Relaxed structures: MgAu2Sn

In MgAu2Sn, every Mg atom was replaced by Zn or Cd. Each began in the structure of MgAu2Sn, and the atoms and the lattice relaxed within its symmetry.

MgAu2Sn (Pm), relaxed in PBEsol:
{"group": "Pm", "cell": {"a": 3.46, "b": 4.308, "c": 5.54, "beta": 106.68}, "sites": [["Au", "1a", 0.2698, 0, 0.539], ["Au", "1b", 0.4513, 0.5, 0.884], ["Mg", "1a", 0.0009, 0, 0.9992], ["Sn", "1b", 0.7083, 0.5, 0.3975]]}

ZnAu2Sn (Pm), unstable to distortion according to a learned potential, relaxed in PBEsol:
{"group": "Pm", "cell": {"a": 3.523, "b": 4.054, "c": 5.439, "beta": 101.27}, "sites": [["Au", "1a", 0.218, 0, 0.5355], ["Au", "1b", 0.4952, 0.5, 0.8898], ["Sn", "1b", 0.6946, 0.5, 0.3896], ["Zn", "1a", 0.0224, 0, 0.0048]]}

CdAu2Sn (Pm), relaxed in PBEsol:
{"group": "Pm", "cell": {"a": 3.548, "b": 4.297, "c": 5.604, "beta": 108.25}, "sites": [["Au", "1a", 0.2715, 0, 0.5344], ["Au", "1b", 0.4483, 0.5, 0.8851], ["Cd", "1a", 0.0039, 0, 0.9979], ["Sn", "1b", 0.7065, 0.5, 0.4023]]}

CdAu2Sn (Pm), held on the lattice of MgAu2Sn, relaxed in r2SCAN:
{"group": "Pm", "cell": {"a": 3.523, "b": 4.288, "c": 5.56, "beta": 106.09}, "sites": [["Au", "1a", 0.2598, 0, 0.5323], ["Au", "1b", 0.4588, 0.5, 0.8872], ["Cd", "1a", 0.0041, 0, 0.999], ["Sn", "1b", 0.7076, 0.5, 0.4012]]}

CdAu2Sn (Pm), held on the lattice of MgAu2Sn, relaxed in PBEsol:
{"group": "Pm", "cell": {"a": 3.46, "b": 4.308, "c": 5.54, "beta": 106.69}, "sites": [["Au", "1a", 0.2675, 0, 0.5359], ["Au", "1b", 0.4515, 0.5, 0.8831], ["Cd", "1a", 0.0038, 0, 0.0011], ["Sn", "1b", 0.7074, 0.5, 0.3996]]}
